Relaxed structures: Ni4Cu3Zn

Films of Ni4Cu3Zn with (100) faces were cut to different thicknesses. Each has the bulk's composition, and bare surfaces. Indices refer to the conventional cell of the ordered crystal (I4/mmm). On the cubic axes of the simpler crystal in which Cu and Zn aren't told apart, (100) is of the type {110}. The in-plane lattice was held at the bulk's, and all atoms relaxed.

Ni4Cu3Zn (I4/mmm), relaxed in r2SCAN+rVV10:
{"group": "I4/mmm", "cell": {"a": 3.955, "c": 11.167}, "sites": [["Cu", "2a", 0, 0, 0], ["Cu", "4e", 0, 0, 0.2488], ["Ni", "8g", 0, 0.5, 0.1258], ["Zn", "2b", 0, 0, 0.5]]}

The (100) surface of Ni4Cu3Zn (I4/mmm), 4.0 Å film, spin-polarized, relaxed in r2SCAN:
16
Lattice="11.2059 0 0 0 3.9704 0 0 0 14.9808" pbc="T T F"
Zn 0 1.985 6.075
Cu 5.603 1.985 6.158
Cu 2.825 1.985 6.404
Cu 8.381 1.985 6.404
Ni 1.286 0 6.745
Ni 9.92 0 6.745
Ni 4.339 0 6.769
Ni 6.867 0 6.769
Ni 1.264 1.985 8.212
Ni 4.317 1.985 8.236
Ni 6.889 1.985 8.236
Ni 9.942 1.985 8.212
Cu 2.778 0 8.577
Cu 8.428 0 8.577
Cu 0 0 8.823
Zn 5.603 0 8.906

The (100) surface of Ni4Cu3Zn (I4/mmm), 4.0 Å film, spin-polarized, relaxed in PBEsol:
16
Lattice="11.1751 0 0 0 3.9608 0 0 0 14.9808" pbc="T T F"
Zn 0 1.98 6.121
Cu 5.588 1.98 6.244
Cu 2.828 1.98 6.385
Cu 8.347 1.98 6.385
Ni 1.329 0 6.713
Ni 9.846 0 6.713
Ni 4.285 0 6.765
Ni 6.89 0 6.765
Ni 1.303 1.98 8.216
Ni 9.872 1.98 8.216
Ni 4.259 1.98 8.267
Ni 6.916 1.98 8.267
Cu 2.76 0 8.596
Cu 8.416 0 8.596
Cu 0 0 8.736
Zn 5.588 0 8.859

The (100) surface of Ni4Cu3Zn (I4/mmm), 4.0 Å film, spin-polarized, relaxed in r2SCAN+rVV10:
16
Lattice="11.1676 0 0 0 3.9547 0 0 0 14.9808" pbc="T T F"
Zn 0 1.977 6.077
Cu 5.584 1.977 6.162
Cu 2.816 1.977 6.396
Cu 8.351 1.977 6.396
Ni 1.288 0 6.745
Ni 9.879 0 6.745
Ni 4.318 0 6.77
Ni 6.85 0 6.77
Ni 1.266 1.977 8.211
Ni 4.295 1.977 8.235
Ni 6.872 1.977 8.235
Ni 9.902 1.977 8.211
Cu 2.768 0 8.584
Cu 8.4 0 8.584
Cu 0 0 8.819
Zn 5.584 0 8.904

The (100) surface of Ni4Cu3Zn (I4/mmm), 5.9 Å film, relaxed in r2SCAN:
24
Lattice="11.2059 0 0 0 3.9704 0 0 0 16.9616" pbc="T T F"
Zn 0 1.985 6.42
Ni 4.214 0 6.549
Ni 6.992 0 6.549
Cu 2.826 1.985 6.505
Cu 5.603 1.985 6.473
Cu 8.38 1.985 6.505
Ni 1.421 0 6.578
Ni 9.785 0 6.578
Cu 0 0 8.481
Cu 2.818 0 8.481
Zn 5.603 0 8.481
Cu 8.388 0 8.481
Ni 1.394 1.985 8.481
Ni 4.209 1.985 8.481
Ni 6.997 1.985 8.481
Ni 9.811 1.985 8.481
Ni 1.421 0 10.384
Ni 4.214 0 10.413
Ni 6.992 0 10.413
Ni 9.785 0 10.384
Zn 0 1.985 10.542
Cu 2.826 1.985 10.457
Cu 5.603 1.985 10.489
Cu 8.38 1.985 10.457

The (100) surface of Ni4Cu3Zn (I4/mmm), 5.9 Å film, relaxed in PBEsol:
24
Lattice="11.1751 0 0 0 3.9608 0 0 0 16.9616" pbc="T T F"
Zn 0 1.98 6.419
Cu 2.82 1.98 6.509
Cu 5.588 1.98 6.474
Cu 8.355 1.98 6.509
Ni 1.418 0 6.582
Ni 4.202 0 6.552
Ni 6.973 0 6.552
Ni 9.757 0 6.582
Cu 0 0 8.481
Cu 2.809 0 8.481
Zn 5.588 0 8.481
Cu 8.366 0 8.481
Ni 1.39 1.98 8.481
Ni 4.198 1.98 8.481
Ni 6.977 1.98 8.481
Ni 9.785 1.98 8.481
Ni 1.418 0 10.379
Ni 4.202 0 10.409
Ni 6.973 0 10.409
Ni 9.757 0 10.379
Zn 0 1.98 10.543
Cu 2.82 1.98 10.453
Cu 5.588 1.98 10.488
Cu 8.355 1.98 10.453

The (100) surface of Ni4Cu3Zn (I4/mmm), 5.9 Å film, relaxed in r2SCAN+rVV10:
24
Lattice="11.1676 0 0 0 3.9547 0 0 0 16.9616" pbc="T T F"
Zn 0 1.977 6.421
Cu 2.816 1.977 6.508
Cu 5.584 1.977 6.475
Cu 8.352 1.977 6.508
Ni 1.416 0 6.581
Ni 4.199 0 6.552
Ni 6.969 0 6.552
Ni 9.752 0 6.581
Cu 0 0 8.481
Cu 2.808 0 8.481
Zn 5.584 0 8.481
Cu 8.36 0 8.481
Ni 1.389 1.977 8.481
Ni 4.195 1.977 8.481
Ni 6.973 1.977 8.481
Ni 9.778 1.977 8.481
Ni 1.416 0 10.38
Ni 4.199 0 10.409
Ni 6.969 0 10.409
Ni 9.752 0 10.38
Zn 0 1.977 10.541
Cu 2.816 1.977 10.453
Cu 5.584 1.977 10.486
Cu 8.352 1.977 10.453

The (100) surface of Ni4Cu3Zn (I4/mmm), 7.9 Å film, relaxed in r2SCAN:
32
Lattice="11.2059 0 0 0 3.9704 0 0 0 18.9424" pbc="T T F"
Zn 0 1.985 6.268
Cu 2.856 1.985 6.353
Cu 5.603 1.985 6.356
Cu 8.35 1.985 6.353
Ni 1.431 0 6.65
Ni 9.775 0 6.65
Ni 4.231 0 6.677
Ni 6.975 0 6.677
Ni 1.417 1.985 8.275
Ni 4.205 1.985 8.331
Ni 7.001 1.985 8.331
Ni 9.789 1.985 8.275
Cu 0 0 8.578
Cu 2.801 0 8.626
Cu 8.405 0 8.626
Zn 5.603 0 8.671
Zn 0 1.985 10.271
Cu 2.802 1.985 10.316
Cu 8.404 1.985 10.316
Cu 5.603 1.985 10.364
Ni 1.398 0 10.612
Ni 9.808 0 10.612
Ni 4.186 0 10.667
Ni 7.02 0 10.667
Ni 1.372 1.985 12.266
Ni 4.172 1.985 12.293
Ni 7.034 1.985 12.293
Ni 9.834 1.985 12.266
Cu 0 0 12.586
Cu 2.747 0 12.59
Cu 8.458 0 12.59
Zn 5.603 0 12.675

The (100) surface of Ni4Cu3Zn (I4/mmm), 7.9 Å film, relaxed in PBEsol:
32
Lattice="11.1751 0 0 0 3.9608 0 0 0 18.9424" pbc="T T F"
Zn 0 1.98 6.259
Cu 2.852 1.98 6.345
Cu 5.588 1.98 6.348
Cu 8.323 1.98 6.345
Ni 1.432 0 6.661
Ni 4.22 0 6.689
Ni 6.955 0 6.689
Ni 9.743 0 6.661
Ni 1.416 1.98 8.264
Ni 4.195 1.98 8.321
Ni 6.98 1.98 8.321
Ni 9.759 1.98 8.264
Cu 0 0 8.586
Cu 2.793 0 8.639
Cu 8.382 0 8.639
Zn 5.588 0 8.686
Zn 0 1.98 10.256
Cu 2.795 1.98 10.303
Cu 8.38 1.98 10.303
Cu 5.588 1.98 10.356
Ni 1.393 0 10.621
Ni 9.783 0 10.621
Ni 4.172 0 10.679
Ni 7.003 0 10.679
Ni 1.367 1.98 12.253
Ni 4.156 1.98 12.281
Ni 7.02 1.98 12.281
Ni 9.808 1.98 12.253
Cu 0 0 12.595
Cu 2.736 0 12.598
Cu 8.439 0 12.598
Zn 5.588 0 12.684

The (100) surface of Ni4Cu3Zn (I4/mmm), 7.9 Å film, relaxed in r2SCAN+rVV10:
32
Lattice="11.1676 0 0 0 3.9547 0 0 0 18.9424" pbc="T T F"
Zn 0 1.977 6.269
Cu 2.842 1.977 6.355
Cu 5.584 1.977 6.359
Cu 8.325 1.977 6.355
Ni 1.425 0 6.658
Ni 4.214 0 6.683
Ni 6.954 0 6.683
Ni 9.743 0 6.658
Ni 1.411 1.977 8.279
Ni 4.19 1.977 8.331
Ni 6.978 1.977 8.331
Ni 9.756 1.977 8.279
Cu 0 0 8.585
Cu 2.791 0 8.631
Cu 8.377 0 8.631
Zn 5.584 0 8.672
Zn 0 1.977 10.27
Cu 2.793 1.977 10.312
Cu 8.374 1.977 10.312
Cu 5.584 1.977 10.357
Ni 1.394 0 10.612
Ni 9.774 0 10.612
Ni 4.173 0 10.664
Ni 6.995 0 10.664
Ni 1.37 1.977 12.26
Ni 4.159 1.977 12.284
Ni 7.008 1.977 12.284
Ni 9.798 1.977 12.26
Cu 0 0 12.583
Cu 2.741 0 12.587
Cu 8.426 0 12.587
Zn 5.584 0 12.673

The (100) surface of Ni4Cu3Zn (I4/mmm), 9.9 Å film, relaxed in r2SCAN:
40
Lattice="11.2059 0 0 0 3.9704 0 0 0 20.9232" pbc="T T F"
Zn 0 1.985 6.371
Cu 2.828 1.985 6.473
Cu 5.603 1.985 6.468
Cu 8.378 1.985 6.473
Ni 1.412 0 6.581
Ni 4.219 0 6.591
Ni 6.987 0 6.591
Ni 9.794 0 6.581
Ni 1.394 1.985 8.427
Ni 9.812 1.985 8.427
Cu 0 0 8.498
Cu 2.788 0 8.504
Zn 5.603 0 8.531
Cu 8.418 0 8.504
Ni 4.192 1.985 8.454
Ni 7.014 1.985 8.454
Ni 1.403 0 10.462
Ni 4.177 0 10.462
Ni 7.029 0 10.462
Ni 9.803 0 10.462
Zn 0 1.985 10.462
Cu 2.799 1.985 10.462
Cu 5.603 1.985 10.462
Cu 8.407 1.985 10.462
Cu 0 0 12.425
Cu 2.788 0 12.419
Zn 5.603 0 12.392
Cu 8.418 0 12.419
Ni 1.394 1.985 12.496
Ni 4.192 1.985 12.469
Ni 7.014 1.985 12.469
Ni 9.812 1.985 12.496
Ni 1.412 0 14.342
Ni 4.219 0 14.332
Ni 6.987 0 14.332
Ni 9.794 0 14.342
Cu 2.828 1.985 14.45
Cu 5.603 1.985 14.455
Cu 8.378 1.985 14.45
Zn 0 1.985 14.553

The (100) surface of Ni4Cu3Zn (I4/mmm), 9.9 Å film, relaxed in PBEsol:
40
Lattice="11.1751 0 0 0 3.9608 0 0 0 20.9232" pbc="T T F"
Zn 0 1.98 6.37
Cu 2.822 1.98 6.479
Cu 5.588 1.98 6.474
Cu 8.353 1.98 6.479
Ni 1.409 0 6.592
Ni 4.207 0 6.601
Ni 6.968 0 6.601
Ni 9.766 0 6.592
Ni 1.389 1.98 8.429
Ni 9.786 1.98 8.429
Cu 0 0 8.504
Cu 2.779 0 8.51
Zn 5.588 0 8.538
Cu 8.396 0 8.51
Ni 4.18 1.98 8.458
Ni 6.995 1.98 8.458
Ni 1.398 0 10.462
Ni 4.164 0 10.462
Ni 7.011 0 10.462
Ni 9.777 0 10.462
Zn 0 1.98 10.462
Cu 2.79 1.98 10.462
Cu 5.588 1.98 10.462
Cu 8.385 1.98 10.462
Cu 0 0 12.419
Cu 2.779 0 12.413
Zn 5.588 0 12.386
Cu 8.396 0 12.413
Ni 1.389 1.98 12.495
Ni 4.18 1.98 12.465
Ni 6.995 1.98 12.465
Ni 9.786 1.98 12.495
Ni 1.409 0 14.332
Ni 4.207 0 14.322
Ni 6.968 0 14.322
Ni 9.766 0 14.332
Cu 2.822 1.98 14.445
Cu 5.588 1.98 14.449
Cu 8.353 1.98 14.445
Zn 0 1.98 14.554

The (100) surface of Ni4Cu3Zn (I4/mmm), 9.9 Å film, relaxed in r2SCAN+rVV10:
40
Lattice="11.1676 0 0 0 3.9547 0 0 0 20.9232" pbc="T T F"
Zn 0 1.977 6.379
Cu 2.817 1.977 6.483
Cu 5.584 1.977 6.477
Cu 8.35 1.977 6.483
Ni 1.408 0 6.592
Ni 4.203 0 6.601
Ni 6.964 0 6.601
Ni 9.76 0 6.592
Ni 1.389 1.977 8.435
Ni 9.778 1.977 8.435
Cu 0 0 8.505
Cu 2.779 0 8.511
Zn 5.584 0 8.536
Cu 8.389 0 8.511
Ni 4.178 1.977 8.46
Ni 6.99 1.977 8.46
Ni 1.398 0 10.462
Ni 4.164 0 10.462
Ni 7.004 0 10.462
Ni 9.77 0 10.462
Zn 0 1.977 10.462
Cu 2.789 1.977 10.462
Cu 5.584 1.977 10.462
Cu 8.378 1.977 10.462
Cu 0 0 12.418
Cu 2.779 0 12.412
Zn 5.584 0 12.387
Cu 8.389 0 12.412
Ni 1.389 1.977 12.489
Ni 4.178 1.977 12.463
Ni 6.99 1.977 12.463
Ni 9.778 1.977 12.489
Ni 1.408 0 14.331
Ni 4.203 0 14.322
Ni 6.964 0 14.322
Ni 9.76 0 14.331
Cu 2.817 1.977 14.44
Cu 5.584 1.977 14.446
Cu 8.35 1.977 14.44
Zn 0 1.977 14.544
